Hf5In4Al (P4/mmm)

Hf5In4Al was modelled from Sc5Zn4Al (P4/mmm) by replacing Sc by Hf, then replacing Zn by In.

Method
The geometry is from r2SCAN (our DFT code, 500 eV cutoff) under symmetry constraints. Values from the hybrid HSE06 (our DFT code) and PBEsol (GPAW) follow a separate relaxation.

Computing times, on virtual CPUs of a shared AMD EPYC server
Method | k-points | One run
r2SCAN (our DFT code) | 9×9×2 | 66 s on 1 CPU
r2SCAN (VASP) | 9×9×2 | not given
PBEsol (GPAW) | 9×9×2 | not given
r2SCAN+SOC (our DFT code) | 9×9×2 | 62 s on 2 CPUs
HSE06 (our DFT code) | 9×9×2 | 58 s on 8 CPUs
HSE12s+SOC (our DFT code) | 9×9×2 | 3.1 min on 16 CPUs
One run is the wall time to compute the 10-atom cell from scratch, at fixed geometry with those k-points, plus any analysis of its bands, orbitals and charges, which differs between methods.

The cell's proportions changed by 31% as it relaxed. HSE06 tends to make a metal's bands too wide and its moments too large, so a GGA is often nearer to measurement. The density of states is a broadened average over interpolated bands, and can be 20% or more from the value at the Fermi level itself.

Structure
The crystal is tetragonal (P4/mmm). Its primitive cell in JSON:
{"lattice_angstrom": [[3.0735, 0.0, 0.0], [0.0, 3.0735, 0.0], [0.0, 0.0, 21.9964]], "species": ["Al", "Hf", "Hf", "Hf", "Hf", "Hf", "In", "In", "In", "In"], "fractional": [[0.5, 0.5, 0.5], [0.0, 0.0, 0.0], [0.0, 0.0, 0.2029], [0.0, 0.0, 0.7971], [0.0, 0.0, 0.4103], [0.0, 0.0, 0.5897], [0.5, 0.5, 0.1017], [0.5, 0.5, 0.8983], [0.5, 0.5, 0.3057], [0.5, 0.5, 0.6943]]}

Properties
Method | Formation energy (eV/atom) | Volume per atom (Å³) | Density of states at E_F (states/eV per atom)
r2SCAN | −0.285 | 20.78 | 0.61
HSE06 | −0.263 | 20.94 | 0.49
PBEsol | −0.269 | 20.26 | 0.72

It has no band gap in r2SCAN, and the states at the Fermi level are mainly Hf d. It has none in HSE06 or HSE12s+SOC either. Local-orbital LDA in the program SIESTA has no result, as it relaxes the parent to another structure. The machine-learned potential PET-MAD-S 1.6 has no result, as it relaxes the parent to another structure.